Computed properties of LiSnSb (P3m1)

LiSnSb was modelled from LiSnP (P3m1) by replacing P by Sb.

r2SCAN+rVV10: meta-GGA DFT (VASP), gave the structure
rev-vdW-DF2: plane-wave DFT (Quantum ESPRESSO), relaxed for itself
LDA: plane-wave DFT (GPAW), relaxed for itself

Computing times, on virtual CPUs of a shared Intel Xeon server
Method | k-points | One run
r2SCAN+rVV10 (VASP) | 10×10×6 | not given
rev-vdW-DF2 (Quantum ESPRESSO) | 10×10×6 | 3 min on 2 CPUs
LDA (GPAW) | 10×10×6 | not given
r2SCAN (VASP) | 10×10×6 | not given
HLE17 (VASP) | 10×10×6 | not given
HSE06 (VASP) | 10×10×6 | not given
One run is the wall time to compute the 3-atom cell from scratch, at fixed geometry with those k-points, plus any analysis of its bands, orbitals and charges, which differs between methods. HSE06 (VASP) takes its exact exchange from every second k-point along each axis.

A machine-learned potential finds that this structure, once disturbed, distorts and gains at least 16 meV per atom. The Fermi velocity is from interpolated bands, which at times puts it 10 to 20% too low. The density of states is a broadened average over interpolated bands, and can be 20% or more from the value at the Fermi level itself.

{"space_group": "P3m1 (No. 156)", "abc_angstrom": [4.234, 4.234, 5.262], "angles": [90, 90, 120], "sites": [["Li", "1a", 0, 0, 0.0454], ["Sb", "1c", 0.6667, 0.3333, 0.737], ["Sn", "1b", 0.3333, 0.6667, 0.4421]]}

At 0 K, rev-vdW-DF2 in the program VASP finds no imaginary vibration at the zone centre.

Property | r2SCAN+rVV10 | rev-vdW-DF2 | LDA
Formation energy (eV/atom) | −0.230 | −0.213 | −0.200
Volume per atom (Å³) | 27.22 | 27.21 | 24.80
Density of states at E_F (states/eV per atom) | 0.14 | 0.18 | 0.18
Mean Fermi velocity (10⁵ m/s) | n/a | 5.8 | 6.6

It has no band gap in r2SCAN+rVV10, and the states at the Fermi level are mainly Sn p and Sb p. It has none in HSE06 either.